Relaxed structures: UIrGa5

In UIrGa5, every Ir atom was replaced by Ni, Rh or Pt. Each began in the structure of UIrGa5, and the atoms and the lattice relaxed within its symmetry.

UIrGa5 (P4/mmm), relaxed in MS0 (VASP):
{"group": "P4/mmm", "cell": {"a": 4.277, "c": 6.603}, "sites": [["Ga", "1c", 0.5, 0.5, 0], ["Ga", "4i", 0, 0.5, 0.2961], ["Ir", "1b", 0, 0, 0.5], ["U", "1a", 0, 0, 0]]}

URhGa5 (P4/mmm), relaxed in HSE06 (our DFT code):
{"group": "P4/mmm", "cell": {"a": 4.282, "c": 6.704}, "sites": [["Ga", "1c", 0.5, 0.5, 0], ["Ga", "4i", 0, 0.5, 0.2991], ["Rh", "1b", 0, 0, 0.5], ["U", "1a", 0, 0, 0]]}

UPtGa5 (P4/mmm), spin-polarized, relaxed in LDA (our DFT code):
{"group": "P4/mmm", "cell": {"a": 4.257, "c": 6.663}, "sites": [["Ga", "1c", 0.5, 0.5, 0], ["Ga", "4i", 0, 0.5, 0.291], ["Pt", "1b", 0, 0, 0.5], ["U", "1a", 0, 0, 0]]}

UPtGa5 (P4/mmm), spin-polarized, relaxed in MS0 (VASP):
{"group": "P4/mmm", "cell": {"a": 4.299, "c": 6.657}, "sites": [["Ga", "1c", 0.5, 0.5, 0], ["Ga", "4i", 0, 0.5, 0.2909], ["Pt", "1b", 0, 0, 0.5], ["U", "1a", 0, 0, 0]]}

UPtGa5 (P4/mmm), spin-polarized, relaxed in HSE06 (our DFT code) (doubtful):
{"group": "P4/mmm", "cell": {"a": 4.34, "c": 6.867}, "sites": [["Ga", "1c", 0.5, 0.5, 0], ["Ga", "4i", 0, 0.5, 0.2984], ["Pt", "1b", 0, 0, 0.5], ["U", "1a", 0, 0, 0]]}
